Relaxed structures: TaAu3

In TaAu3, every Ta atom was replaced by Fe, Nb, Mo or Sb. Each began in the structure of TaAu3, and the atoms and the lattice relaxed within its symmetry.

FeAu3 (Pmmn), spin-polarized, relaxed in r2SCAN:
{"group": "Pmmn", "origin": 2, "cell": {"a": 4.717, "b": 5.646, "c": 4.948}, "sites": [["Au", "2b", 0.25, 0.75, 0.145], ["Au", "4e", 0.25, 0.002, 0.6589], ["Fe", "2a", 0.25, 0.25, 0.1549]]}

FeAu3 (Pmmn), spin-polarized, relaxed in HSE06:
{"group": "Pmmn", "origin": 2, "cell": {"a": 4.754, "b": 5.649, "c": 5.004}, "sites": [["Au", "2b", 0.25, 0.75, 0.1503], ["Au", "4e", 0.25, 0.0009, 0.6594], ["Fe", "2a", 0.25, 0.25, 0.1525]]}

NbAu3 (Pmmn), relaxed in PBEsol:
{"group": "Pmmn", "origin": 2, "cell": {"a": 4.691, "b": 6.036, "c": 4.792}, "sites": [["Au", "2b", 0.25, 0.75, 0.158], ["Au", "4e", 0.25, 0, 0.6708], ["Nb", "2a", 0.25, 0.25, 0.1738]]}

MoAu3 (Pmmn), spin-polarized, relaxed in r2SCAN (doubtful):
{"group": "Pmmn", "origin": 2, "cell": {"a": 4.797, "b": 5.914, "c": 4.911}, "sites": [["Au", "2b", 0.25, 0.75, 0.1541], ["Au", "4e", 0.25, 0.5008, 0.6628], ["Mo", "2a", 0.25, 0.25, 0.1618]]}

MoAu3 (Pmmn), spin-polarized, relaxed in HSE06 (doubtful):
{"group": "Pmmn", "origin": 2, "cell": {"a": 4.818, "b": 5.879, "c": 4.966}, "sites": [["Au", "2b", 0.25, 0.75, 0.1578], ["Au", "4e", 0.25, 0.5017, 0.6643], ["Mo", "2a", 0.25, 0.25, 0.1633]]}

SbAu3 (Pmmn), unstable to distortion according to a learned potential, relaxed in PBEsol:
{"group": "Pmmn", "origin": 2, "cell": {"a": 4.496, "b": 5.782, "c": 5.96}, "sites": [["Au", "2b", 0.25, 0.75, 0.2093], ["Au", "4e", 0.25, 0.5049, 0.646], ["Sb", "2a", 0.25, 0.25, 0.1162]]}

SbAu3 (Pmmn), unstable to distortion according to a learned potential, relaxed in HSE06:
{"group": "Pmmn", "origin": 2, "cell": {"a": 4.634, "b": 5.866, "c": 5.824}, "sites": [["Au", "2b", 0.25, 0.75, 0.2119], ["Au", "4e", 0.25, 0.5046, 0.6567], ["Sb", "2a", 0.25, 0.25, 0.1313]]}

FeAu3 (Pmmn), held on the lattice of TaAu3, spin-polarized, relaxed in PBEsol:
{"group": "Pmmn", "origin": 2, "cell": {"a": 4.686, "b": 6.031, "c": 4.783}, "sites": [["Au", "2b", 0.25, 0.75, 0.1574], ["Au", "4e", 0.25, 0.0047, 0.6718], ["Fe", "2a", 0.25, 0.25, 0.1718]]}

FeAu3 (Pmmn), held on the lattice of TaAu3, spin-polarized, relaxed in r2SCAN:
{"group": "Pmmn", "origin": 2, "cell": {"a": 4.718, "b": 6.083, "c": 4.807}, "sites": [["Au", "2b", 0.25, 0.75, 0.1497], ["Au", "4e", 0.25, 0.0082, 0.6651], ["Fe", "2a", 0.25, 0.25, 0.1618]]}

FeAu3 (Pmmn), held on the lattice of TaAu3, spin-polarized, relaxed in HSE06:
{"group": "Pmmn", "origin": 2, "cell": {"a": 4.719, "b": 6.071, "c": 4.794}, "sites": [["Au", "2b", 0.25, 0.75, 0.1661], ["Au", "4e", 0.25, 0.0051, 0.6735], ["Fe", "2a", 0.25, 0.25, 0.1681]]}
